Si6CSn2Ge3 (Cm)

Si6CSn2Ge3 was built from Si6CSn5 (Cm; itself made from Si by substitution) by replacing 60% of the Sn by Ge in an ordered pattern.

Structure relaxed by PBE in the program VASP. Relaxed separately: the machine-learned potential SevenNet-0.

Computing times, on virtual CPUs of a shared server
Method | k-points | One run
PBE (VASP) | 9×3×9 | 3.7 min on 6 CPUs
r2SCAN (VASP) | 9×3×9 | 4.8 min on 8 CPUs
SevenNet-0 | n/a | under 1 s on 1 CPU
One run is the wall time to compute the 12-atom cell from scratch, at fixed geometry with those k-points, plus any analysis of its bands, orbitals and charges, which differs between methods.

An atom moved by 0.9 Å as the cell relaxed, so its bonds may not be those that it was built with. The cell's proportions changed by 58% as it relaxed. The density of states is a broadened average over interpolated bands, and can be 20% or more from the value at the Fermi level itself. The formation energy's elemental references include diamond-cubic C.

Method | Formation energy (eV/atom) | Volume per atom (Å³) | Bulk modulus (GPa) | Density of states within 0.4 eV of E_F (states/eV per atom)
PBE | 0.264 | 21.20 | n/a | 0.18
SevenNet-0 | 0.213 | 20.93 | 68 | n/a

It has no band gap in PBE. The tight-binding model GFN1-xTB has no result, as it relaxes the crystal to another structure.

At 0 K, SevenNet-0 finds no imaginary vibration in a supercell of 24 atoms. In PBE it is unstable against its elements.

The crystal is monoclinic (Cm). Its primitive cell in POSCAR format:
Si6CSn2Ge3
1.0
0 3.8648 0
1.2013 0 -7.8514
-8.479 -1.9324 0.6245
C Si Sn Ge
1 6 2 3
Direct
0.5863 0.064 0.1726
0.2563 0.3391 0.5125
0.2358 0.9031 0.4715
0.1453 0.0875 0.2905
0.9279 0.1932 0.8558
0.8403 0.3839 0.6806
0.5094 0.2136 0.0189
0.1771 0.5785 0.3541
0.9113 0.7143 0.8225
0.8199 0.9411 0.6398
0.5725 0.5283 0.145
0.5181 0.8033 0.0361